Relaxed structures: GaSb

The crystal structure of GaSb was changed from wurtzite to NiAs type or zinc blende. The composition was held, and the atoms and the lattice relaxed within each structure's symmetry.

GaSb (P63/mmc), relaxed in PBE (VASP):
{"group": "P6_3/mmc", "cell": {"a": 4.003, "c": 7.081}, "sites": [["Ga", "2a", 0, 0, 0], ["Sb", "2c", "1/3", "2/3", 0.25]]}
